Crystal record: BaSrLa2Au4Sn4 (C2/m)

BaSrLa2Au4Sn4 was modelled from BaLaAu2Sn2 (P-3m1) by replacing 50% of the Ba by Sr in an ordered pattern.

Method
The geometry is from PBEsol (420 eV cutoff) under symmetry constraints. Values from the hybrid HSE06 and the machine-learned potential SevenNet-l3i5 follow a separate relaxation.

Computing times, on virtual CPUs of a shared AMD EPYC server
Method | k-points | One run
PBEsol | 6×6×6 | 2.1 min on 1 CPU
r2SCAN | 6×6×6 | 97 s on 2 CPUs
HSE06 | 6×6×6 | 2.3 min on 16 CPUs
SevenNet-l3i5 | n/a | under 1 s on 1 CPU
One run is the wall time to compute the 12-atom cell from scratch, at fixed geometry with those k-points, plus any analysis of its bands, orbitals and charges, which differs between methods.

PBEsol: This metal's shear constants change too much with the k-mesh or smearing to give. HSE06 tends to make a metal's bands too wide and its moments too large, so a GGA is often nearer to measurement. The density of states is a broadened average over interpolated bands, and can be 20% or more from the value at the Fermi level itself.

Properties
Property | Method and value
Formation energy (eV/atom) | PBEsol gives −0.801, HSE06 gives −0.836, SevenNet-l3i5 gives −0.816
Volume per atom (Å³) | PBEsol gives 27.13, HSE06 gives 28.33, SevenNet-l3i5 gives 28.87
Bulk modulus (GPa) | PBEsol gives 56, SevenNet-l3i5 gives 52
Density of states within 0.4 eV of E_F (states/eV per atom) | PBEsol gives 0.48, HSE06 gives 0.36

It has no band gap in PBEsol. It has none in HSE06 either.

Stability
At 0 K, PBEsol finds no imaginary vibration at the zone centre, though r2SCAN in a DFT program finds a vibration that is very soft or unstable.

Structure
data_BaSrLa2Au4Sn4
_symmetry_space_group_name_H-M 'C2/m'
_symmetry_Int_Tables_number 12
_cell_length_a 18.379
_cell_length_b 4.792
_cell_length_c 8.243
_cell_angle_alpha 90
_cell_angle_beta 116.24
_cell_angle_gamma 90
loop_
_atom_site_label
_atom_site_fract_x
_atom_site_fract_y
_atom_site_fract_z
Sn1 0.3724 0 0.0316
Sn2 0.1513 0 0.4839
Sr1 0 0 0
Ba1 0 0.5 0.5
La1 0.2487 0 0.2264
Au1 0.1307 0 0.7998
Au2 0.6579 0 0.3278